Relaxed structures: HfNbN2

In HfNbN2, every Nb atom was replaced by V or Ta. Each began in the structure of HfNbN2, and the atoms and the lattice relaxed within its symmetry.

HfTaN2 (P4/mmm), unstable to distortion according to a learned potential, relaxed in PBEsol (VASP):
{"group": "P4/mmm", "cell": {"a": 3.134, "c": 4.431}, "sites": [["Hf", "1c", 0.5, 0.5, 0], ["N", "1a", 0, 0, 0], ["N", "1d", 0.5, 0.5, 0.5], ["Ta", "1b", 0, 0, 0.5]]}

HfVN2 (P4/mmm), held on the lattice of HfNbN2, spin-polarized, relaxed in PBEsol (VASP):
{"group": "P4/mmm", "cell": {"a": 3.135, "c": 4.44}, "sites": [["Hf", "1c", 0.5, 0.5, 0], ["N", "1a", 0, 0, 0], ["N", "1d", 0.5, 0.5, 0.5], ["V", "1b", 0, 0, 0.5]]}
